Relaxed structures: H4CoO2Cl2

In H4CoO2Cl2, every Co atom was replaced by Mg or Cu. Each began in the structure of H4CoO2Cl2, and the atoms and the lattice relaxed within its symmetry.

H4CoO2Cl2 (C2/m), spin-polarized, relaxed in rSCAN (GPAW):
{"group": "C2/m", "cell": {"a": 7.211, "b": 8.356, "c": 3.563, "beta": 97.02}, "sites": [["Cl", "4i", 0.2384, 0, 0.5619], ["Co", "2a", 0, 0, 0], ["H", "8j", 0.0874, 0.3081, 0.1576], ["O", "4g", 0, 0.2395, 0]]}

H4MgO2Cl2 (C2/m), relaxed in r2SCAN (VASP) (doubtful):
{"group": "C2/m", "cell": {"a": 7.325, "b": 8.455, "c": 3.639, "beta": 99.36}, "sites": [["Cl", "4i", 0.242, 0, 0.563], ["H", "8j", 0.0853, 0.307, 0.1613], ["Mg", "2a", 0, 0, 0], ["O", "4g", 0, 0.2383, 0]]}

H4MgO2Cl2 (C2/m), relaxed in PBEsol (VASP):
{"group": "C2/m", "cell": {"a": 7.463, "b": 8.366, "c": 3.648, "beta": 101.55}, "sites": [["Cl", "4i", 0.2396, 0, 0.5841], ["H", "8j", 0.0901, 0.311, 0.1593], ["Mg", "2a", 0, 0, 0], ["O", "4g", 0, 0.2402, 0]]}

H4MgO2Cl2 (C2/m), relaxed in rSCAN (GPAW):
{"group": "C2/m", "cell": {"a": 7.369, "b": 8.498, "c": 3.648, "beta": 99.75}, "sites": [["Cl", "4i", 0.2408, 0, 0.5666], ["H", "8j", 0.0852, 0.3067, 0.1601], ["Mg", "2a", 0, 0, 0], ["O", "4g", 0, 0.2381, 0]]}

H4CuO2Cl2 (C2/m), spin-polarized, not the ground state, unstable to distortion according to a learned potential, relaxed in r2SCAN (VASP) (doubtful):
{"group": "C2/m", "cell": {"a": 7.42, "b": 8.257, "c": 3.733, "beta": 105.33}, "sites": [["Cl", "4i", 0.2488, 0, 0.5144], ["Cu", "2a", 0, 0, 0], ["H", "8j", 0.0888, 0.3011, 0.1775], ["O", "4g", 0, 0.2334, 0]]}

H4CuO2Cl2 (C2/m), spin-polarized, not the ground state, unstable to distortion according to a learned potential, relaxed in PBEsol (VASP):
{"group": "C2/m", "cell": {"a": 7.546, "b": 8.181, "c": 3.753, "beta": 108.09}, "sites": [["Cl", "4i", 0.2467, 0, 0.5342], ["Cu", "2a", 0, 0, 0], ["H", "8j", 0.0932, 0.3031, 0.1824], ["O", "4g", 0, 0.2335, 0]]}

H4CuO2Cl2 (C2/m), spin-polarized, not the ground state, unstable to distortion according to a learned potential, relaxed in rSCAN (GPAW):
{"group": "C2/m", "cell": {"a": 7.445, "b": 8.32, "c": 3.731, "beta": 105.59}, "sites": [["Cl", "4i", 0.2482, 0, 0.5161], ["Cu", "2a", 0, 0, 0], ["H", "8j", 0.0885, 0.3005, 0.1773], ["O", "4g", 0, 0.2329, 0]]}
